Relaxed structures: ScAgSn2Se4

The Sc and Ag atoms of ScAgSn2Se4 were arranged in different patterns on the sites that they share. All patterns used one cell of 24 atoms with 6 of these sites, and the atoms and the lattice relaxed.

ScAgSn2Se4 (P-1), P2/m order, relaxed in r2SCAN (VASP):
{"group": "P-1", "cell": {"a": 4.077, "b": 7.093, "c": 7.192, "alpha": 70.72, "beta": 89.98, "gamma": 89.95}, "sites": [["Ag", "1a", 0, 0, 0], ["Sc", "1e", 0.5, 0.5, 0], ["Se", "2i", 0.0002, 0.7304, 0.7717], ["Se", "2i", 0.5, 0.7455, 0.2277], ["Sn", "1f", 0.5, 0, 0.5], ["Sn", "1g", 0, 0.5, 0.5]]}

ScAgSn2Se4 (P-1), P2/m order, relaxed in PBEsol (GPAW):
{"group": "P-1", "cell": {"a": 4.017, "b": 6.985, "c": 7.126, "alpha": 70.48, "beta": 89.96, "gamma": 89.93}, "sites": [["Ag", "1a", 0, 0, 0], ["Sc", "1e", 0.5, 0.5, 0], ["Se", "2i", 0.0003, 0.7312, 0.7719], ["Se", "2i", 0.5, 0.7495, 0.2247], ["Sn", "1f", 0.5, 0, 0.5], ["Sn", "1g", 0, 0.5, 0.5]]}

ScAgSn2Se4 (P-1), P-1 order, relaxed in PBEsol (GPAW):
{"group": "P-1", "cell": {"a": 8.164, "b": 8.177, "c": 10.589, "alpha": 100.76, "beta": 101.3, "gamma": 119.51}, "sites": [["Ag", "1d", 0.5, 0, 0], ["Ag", "2i", 0.3334, 0.0036, 0.3369], ["Sc", "1a", 0, 0, 0], ["Sc", "2i", 0.1647, 0.9998, 0.6672], ["Se", "2i", 0.0768, 0.7697, 0.8347], ["Se", "2i", 0.0769, 0.2244, 0.8339], ["Se", "2i", 0.2204, 0.2229, 0.5018], ["Se", "2i", 0.2501, 0.7708, 0.5115], ["Se", "2i", 0.3924, 0.2234, 0.1584], ["Se", "2i", 0.4349, 0.7708, 0.1775], ["Sn", "1c", 0, 0.5, 0], ["Sn", "1e", 0.5, 0.5, 0], ["Sn", "2i", 0.1596, 0.4983, 0.6609], ["Sn", "2i", 0.3413, 0.4977, 0.3265]]}

ScAgSn2Se4 (P1), relaxed in PBEsol (GPAW):
24
Lattice="6.9318 -4.013 -0.0063 -4.6565 -0.0153 -6.7717 6.9855 8.0644 0.0054" pbc="T T T"
Sc 2.274 -4.015 -6.762
Sc -1.182 -2.007 -6.767
Ag 2.295 4.012 -6.766
Ag 2.282 -0.069 -6.677
Se 3.514 -2.114 -5.282
Se -0.127 -0.001 -5.307
Se 3.507 2.03 -5.243
Se -0.067 3.952 -5.221
Se 7.04 4.172 -5.187
Se 3.508 6.119 -5.237
Sn 4.622 0.051 -3.494
Sn 1.207 2.063 -3.518
Sn 8.119 2.035 -3.316
Sn 4.587 3.935 -3.33
Sn 11.6 4.018 -3.33
Sn 8.112 6.072 -3.33
Se 5.706 1.961 -1.606
Se 2.322 3.944 -1.609
Se 9.269 4.133 -1.567
Se 5.726 -2.085 -1.497
Se 5.905 6.105 -1.508
Se 2.312 0.006 -1.442
Sc 3.456 1.985 -0.006
Ag 10.488 2.119 -0.04
